Relaxed structures: Co2Ni2SiGe

In Co2Ni2SiGe at 2.5 GPa, every Co atom was replaced by Ru or Ir. Each began in the structure of Co2Ni2SiGe, and the atoms and the lattice relaxed at 2.5 GPa within its symmetry.

Co2Ni2SiGe (P3m1), at 2.5 GPa, spin-polarized, relaxed in PBEsol (VASP):
{"group": "P3m1", "cell": {"a": 3.888, "c": 4.916}, "sites": [["Co", "1b", "1/3", "2/3", 0.0042], ["Co", "1c", "2/3", "1/3", 0.2691], ["Ge", "1c", "2/3", "1/3", 0.7757], ["Ni", "1a", 0, 0, 0.727], ["Ni", "1b", "1/3", "2/3", 0.4953], ["Si", "1a", 0, 0, 0.2287]]}

Ru2Ni2SiGe (P3m1), at 2.5 GPa, relaxed in PBEsol (VASP):
{"group": "P3m1", "cell": {"a": 4.033, "c": 5.115}, "sites": [["Ge", "1c", "2/3", "1/3", 0.7902], ["Ni", "1a", 0, 0, 0.6929], ["Ni", "1b", "1/3", "2/3", 0.5047], ["Ru", "1b", "1/3", "2/3", 0.9986], ["Ru", "1c", "2/3", "1/3", 0.3062], ["Si", "1a", 0, 0, 0.2073]]}

Ir2Ni2SiGe (P3m1), at 2.5 GPa, relaxed in PBEsol (VASP):
{"group": "P3m1", "cell": {"a": 4.043, "c": 5.298}, "sites": [["Ge", "1c", "2/3", "1/3", 0.7511], ["Ir", "1b", "1/3", "2/3", 0.0007], ["Ir", "1c", "2/3", "1/3", 0.2842], ["Ni", "1a", 0, 0, 0.7404], ["Ni", "1b", "1/3", "2/3", 0.5138], ["Si", "1a", 0, 0, 0.2099]]}
